Computed properties of RbTlF4 (P4/mbm)

This crystal was built from RbAlF4 (P4/mbm) by replacing Al by Tl.

How was it computed?
Structure relaxed by PBE in the program VASP. Also run on that structure: the hybrid PBE0 (VASP) and LAK (VASP). Relaxed separately: the machine-learned potential PET-MAD-S 1.6.

Computing times, on virtual CPUs of a shared server
Method | k-points | One run
PBE (VASP) | 5×5×4 | 5.7 min on 1 CPU
LAK (VASP) | 5×5×4 | 7.8 min on 4 CPUs
PBE0 (VASP) | 3×3×2 | 4.5 min on 6 CPUs
PET-MAD-S 1.6 | n/a | under 1 s on 1 CPU
One run is the wall time to compute the 12-atom cell from scratch, at fixed geometry with those k-points, plus any analysis of its bands, orbitals and charges, which differs between methods.

A machine-learned potential finds that this structure, once disturbed, distorts and gains at least 42 meV per atom. Spin-orbit coupling is left out of the properties listed below, though the crystal holds Tl.

Where are the atoms?
data_RbTlF4
_symmetry_space_group_name_H-M 'P4/mbm'
_symmetry_Int_Tables_number 127
_cell_length_a 5.964
_cell_length_b 5.964
_cell_length_c 6.867
_cell_angle_alpha 90
_cell_angle_beta 90
_cell_angle_gamma 90
loop_
_atom_site_label
_atom_site_fract_x
_atom_site_fract_y
_atom_site_fract_z
F1 0 0 0.3095
F2 0.3353 0.1647 0
Tl1 0 0 0
Rb1 0 0.5 0.5

Tl has 6 F at 2.13 to 2.23 Å.

What is known of its stability?
At 0 K, PBE finds it unstable, with imaginary vibration at the zone centre (down to 84i cm⁻¹).

What does the calculation predict?
Band gap (eV): PBE gives 2.21, PBE0 gives 4.56, LAK gives 2.72
Formation energy (eV/atom): PBE gives −2.147, PET-MAD-S 1.6 gives −2.371
Volume per atom (Å³): PBE gives 20.35, PET-MAD-S 1.6 gives 19.02
Harmonic-mean electron mass (m_e): PBE gives 0.576
Harmonic-mean hole mass (m_e): PBE gives 1.33
Long-wavelength refractive index: PBE gives 1.57
Highest TO phonon at Γ (cm⁻¹): PBE gives 482, PET-MAD-S 1.6 gives 528

In PBE the gap is indirect; the valence edge is mainly F p; the conduction edge is mainly Tl s and F p.